Relaxed structures: TaWS3Se

One point defect at a time was put into TaWS3Se: Se vacancy; W-on-Ta antisite; W vacancy. The perfect cell has 24 atoms. Its lattice was held, and the atoms relaxed.

A neutral Se vacancy in TaWS3Se (P3m1), 24-atom cell, relaxed in r2SCAN+D3(BJ) (VASP):
{"group": "P3m1", "cell": {"a": 6.558, "c": 12.437}, "sites": [["S", "1a", 0, 0, 0.8805], ["S", "1b", "1/3", "2/3", 0.1228], ["S", "1b", "1/3", "2/3", 0.3739], ["S", "3d", 0.3329, 0.1664, 0.1225], ["S", "3d", 0.3333, 0.1666, 0.3745], ["S", "3d", 0.5034, 0.0069, 0.8764], ["Se", "3d", 0.002, 0.501, 0.6218], ["Ta", "1a", 0, 0, 0.2485], ["Ta", "3d", 0.5005, 0.0011, 0.2482], ["W", "1b", "1/3", "2/3", 0.7572], ["W", "3d", 0.3214, 0.1607, 0.7567]]}

A neutral W-on-Ta antisite in TaWS3Se (P3m1), 24-atom cell, relaxed in r2SCAN+D3(BJ) (VASP):
{"group": "P3m1", "cell": {"a": 6.558, "c": 12.437}, "sites": [["S", "1a", 0, 0, 0.8781], ["S", "1b", "1/3", "2/3", 0.1192], ["S", "1b", "1/3", "2/3", 0.3764], ["S", "3d", 0.3309, 0.1654, 0.1243], ["S", "3d", 0.331, 0.1655, 0.3713], ["S", "3d", 0.5, 0.0001, 0.8781], ["Se", "1a", 0, 0, 0.6216], ["Se", "3d", 0.5, 0.0001, 0.6216], ["Ta", "3d", 0.0086, 0.5043, 0.2476], ["W", "1a", 0, 0, 0.2478], ["W", "1b", "1/3", "2/3", 0.7571], ["W", "3d", 0.3333, 0.1666, 0.7571]]}

A neutral W-on-Ta antisite in TaWS3Se (P3m1), 24-atom cell, relaxed in PBE+D3(BJ) (VASP):
{"group": "P3m1", "cell": {"a": 6.519, "c": 12.178}, "sites": [["S", "1a", 0, 0, 0.8819], ["S", "1b", "1/3", "2/3", 0.1166], ["S", "1b", "1/3", "2/3", 0.3795], ["S", "3d", 0.33, 0.165, 0.1204], ["S", "3d", 0.3302, 0.1651, 0.3757], ["S", "3d", 0.5, 0, 0.8818], ["Se", "1a", 0, 0, 0.617], ["Se", "3d", 0.5, 0, 0.617], ["Ta", "3d", 0.0056, 0.5028, 0.2479], ["W", "1a", 0, 0, 0.2481], ["W", "1b", "1/3", "2/3", 0.7571], ["W", "3d", 0.3333, 0.1667, 0.7572]]}

A neutral W vacancy in TaWS3Se (P3m1), 24-atom cell, relaxed in r2SCAN+D3(BJ) (VASP):
{"group": "P3m1", "cell": {"a": 6.558, "c": 12.437}, "sites": [["S", "1a", 0, 0, 0.1238], ["S", "1a", 0, 0, 0.369], ["S", "1c", "2/3", "1/3", 0.8793], ["S", "3d", 0.1648, 0.3296, 0.8768], ["S", "3d", 0.5009, 0.0019, 0.1187], ["S", "3d", 0.5016, 0.0032, 0.3724], ["Se", "1c", "2/3", "1/3", 0.6333], ["Se", "3d", 0.1736, 0.3472, 0.6192], ["Ta", "1c", "2/3", "1/3", 0.245], ["Ta", "3d", 0.1717, 0.3435, 0.246], ["W", "3d", 0.019, 0.5095, 0.7643]]}

A neutral W vacancy in TaWS3Se (P3m1), 24-atom cell, relaxed in PBE+D3(BJ) (VASP):
{"group": "P3m1", "cell": {"a": 6.519, "c": 12.178}, "sites": [["S", "1a", 0, 0, 0.118], ["S", "1a", 0, 0, 0.3759], ["S", "1c", "2/3", "1/3", 0.8838], ["S", "3d", 0, 0.5, 0.1159], ["S", "3d", 0.1631, 0.3262, 0.8793], ["S", "3d", 0.5008, 0.0017, 0.3761], ["Se", "1c", "2/3", "1/3", 0.6277], ["Se", "3d", 0.1723, 0.3445, 0.6151], ["Ta", "1c", "2/3", "1/3", 0.2453], ["Ta", "3d", 0.1678, 0.3356, 0.2465], ["W", "3d", 0.0149, 0.5074, 0.7644]]}
